Tetragonal HfCr4Ga3 from first principles

HfCr4Ga3 was derived from TaMn4Al3 (P4/mmm) by replacing Mn by Cr, then replacing Ta by Hf, then replacing Al by Ga.

How was it computed?
The DFT code relaxed the cell in PBEsol, with the DFT code's soft PAW datasets, plane waves to 420 eV, Gaussian smearing of 0.1 eV. A copy was also relaxed with the machine-learned potential PET-OMat-S and r2SCAN.

Computing times, on virtual CPUs of a shared AMD EPYC server
Method | k-points | One run
PBEsol | 13×13×3 | 78 s on 1 CPU
r2SCAN | 13×13×3 | 75 s on 1 CPU
PET-OMat-S | n/a | under 1 s on 1 CPU
PBEsol+DMFT (w2dynamics) | 12×12×4 | not given
One run is the wall time to compute the 8-atom cell from scratch, at fixed geometry with those k-points, plus any analysis of its bands, orbitals and charges, which differs between methods. DMFT's k-points and times are for primitive cells, which can have fewer atoms, and one run covers its bands and all the iterations of its loop.

The density of states is a broadened average over interpolated bands, and can be 20% or more from the value at the Fermi level itself. The spins were started parallel, and another order may lie lower.

Where are the atoms?
The crystal is tetragonal (P4/mmm). Its primitive cell in POSCAR format:
HfCr4Ga3
1.0
3.0806 0 0
0 3.0806 0
0 0 11.9636
Ga Cr Hf
3 4 1
Direct
0 0 0.5
0 0 0.2541
0 0 0.7459
0.5 0.5 0.1387
0.5 0.5 0.8613
0.5 0.5 0.3785
0.5 0.5 0.6215
0 0 0

What does the calculation predict?
Property | PBEsol | PET-OMat-S | r2SCAN
Formation energy (eV/atom) | 0.119 | 0.092 | 0.007
Spin moment per atom (μB) | 1.15 | n/a | 1.33
Volume per atom (Å³) | 14.19 | 14.89 | 14.96
Bulk modulus (GPa) | 134 | 112 | 102
Density of states at E_F (states/eV per atom) | 0.72 | n/a | 0.48
Shear modulus (GPa) | 69 | 58 | 69
Debye temperature from elasticity (K) | 386 | 356 | 387
Highest phonon at Γ (cm⁻¹) | 255 | 238 | 247

It has no band gap in PBEsol, and the states at the Fermi level are mainly Cr d. Dynamical mean-field theory (PBEsol+DMFT in w2dynamics; U = 4.5 eV and J = 0.7 eV on Cr d) describes the paramagnet at 600 K. Such results depend on U and J. The paramagnet is a bad metal, in which d electrons of Cr scatter too strongly to form quasiparticles, so it has no mass enhancement. It has unscreened d moments of up to 2.9 μB.

What is known of its stability?
At 0 K, PBEsol finds no imaginary vibration at the zone centre. In PBEsol it is unstable against its elements.